Relaxed structures: ScAuSn

In ScAuSn, one Sn atom in 8 was replaced by Sb or Bi. All runs used one cell of 24 atoms, in which the atoms and the lattice relaxed.

Sb substituting for Sn in ScAuSn (F-43m), 1 in 8, relaxed in PBEsol (VASP):
{"group": "F-43m", "cell": {"a": 12.849}, "sites": [["Au", "16e", 0.1248, 0.1248, 0.6248], ["Au", "16e", 0.1262, 0.1262, 0.1262], ["Sb", "4a", 0, 0, 0], ["Sc", "4c", 0.25, 0.25, 0.25], ["Sc", "4d", 0.25, 0.25, 0.75], ["Sc", "24f", 0, 0, 0.2512], ["Sn", "4b", 0, 0, 0.5], ["Sn", "24g", 0.0013, 0.25, 0.75]]}

Bi substituting for Sn in ScAuSn (F-43m), 1 in 8, relaxed in PBEsol (VASP):
{"group": "F-43m", "cell": {"a": 12.885}, "sites": [["Au", "16e", 0.1248, 0.1248, 0.6248], ["Au", "16e", 0.1282, 0.1282, 0.1282], ["Bi", "4a", 0, 0, 0], ["Sc", "4c", 0.25, 0.25, 0.25], ["Sc", "4d", 0.25, 0.25, 0.75], ["Sc", "24f", 0, 0, 0.2519], ["Sn", "4b", 0, 0, 0.5], ["Sn", "24g", 0.0016, 0.25, 0.75]]}
